Relaxed structures: LiAgGeO3

A uniaxial stress strained LiAgGeO3 along [001]. Positive strain is tensile. Indices refer to the conventional cell of the ordered crystal (Pmm2). The atoms and the rest of the lattice relaxed, so that the only stress is the imposed one.

LiAgGeO3 (Pmm2), -1% uniaxial strain along [001], relaxed in PBE (VASP):
{"group": "Pmm2", "cell": {"a": 3.087, "b": 10.706, "c": 5.059}, "sites": [["Ag", "2g", 0, 0.324, 0.256], ["Ge", "1a", 0, 0, 0.2325], ["Ge", "1d", 0.5, 0.5, 0.7926], ["Li", "2h", 0.5, 0.1791, 0.6383], ["O", "1b", 0, 0.5, 0.0119], ["O", "1c", 0.5, 0, 0.0259], ["O", "2g", 0, 0.133, 0.4339], ["O", "2h", 0.5, 0.3565, 0.6403]]}

LiAgGeO3 (Pmm2), -0.5% uniaxial strain along [001], relaxed in PBE (VASP):
{"group": "Pmm2", "cell": {"a": 3.085, "b": 10.693, "c": 5.085}, "sites": [["Ag", "2g", 0, 0.3247, 0.2573], ["Ge", "1a", 0, 0, 0.2329], ["Ge", "1d", 0.5, 0.5, 0.7926], ["Li", "2h", 0.5, 0.1791, 0.637], ["O", "1b", 0, 0.5, 0.0111], ["O", "1c", 0.5, 0, 0.0273], ["O", "2g", 0, 0.1332, 0.4335], ["O", "2h", 0.5, 0.3566, 0.6402]]}

LiAgGeO3 (Pmm2), +0.5% uniaxial strain along [001], relaxed in PBE (VASP):
{"group": "Pmm2", "cell": {"a": 3.081, "b": 10.666, "c": 5.136}, "sites": [["Ag", "2g", 0, 0.3262, 0.2599], ["Ge", "1a", 0, 0, 0.2336], ["Ge", "1d", 0.5, 0.5, 0.7926], ["Li", "2h", 0.5, 0.1792, 0.6343], ["O", "1b", 0, 0.5, 0.0095], ["O", "1c", 0.5, 0, 0.03], ["O", "2g", 0, 0.1334, 0.4327], ["O", "2h", 0.5, 0.3566, 0.6402]]}

LiAgGeO3 (Pmm2), +1% uniaxial strain along [001], relaxed in PBE (VASP):
{"group": "Pmm2", "cell": {"a": 3.08, "b": 10.653, "c": 5.161}, "sites": [["Ag", "2g", 0, 0.327, 0.2613], ["Ge", "1a", 0, 0, 0.2339], ["Ge", "1d", 0.5, 0.5, 0.7926], ["Li", "2h", 0.5, 0.1792, 0.6329], ["O", "1b", 0, 0.5, 0.0088], ["O", "1c", 0.5, 0, 0.0313], ["O", "2g", 0, 0.1335, 0.4322], ["O", "2h", 0.5, 0.3567, 0.6403]]}

LiAgGeO3 (Pmm2), +1% uniaxial strain along [001], other dimensions held, relaxed in PBE (VASP):
{"group": "Pmm2", "cell": {"a": 3.083, "b": 10.679, "c": 5.161}, "sites": [["Ag", "2g", 0, 0.327, 0.2614], ["Ge", "1a", 0, 0, 0.2348], ["Ge", "1d", 0.5, 0.5, 0.7924], ["Li", "2h", 0.5, 0.1797, 0.632], ["O", "1b", 0, 0.5, 0.0085], ["O", "1c", 0.5, 0, 0.0327], ["O", "2g", 0, 0.1336, 0.4324], ["O", "2h", 0.5, 0.357, 0.6399]]}
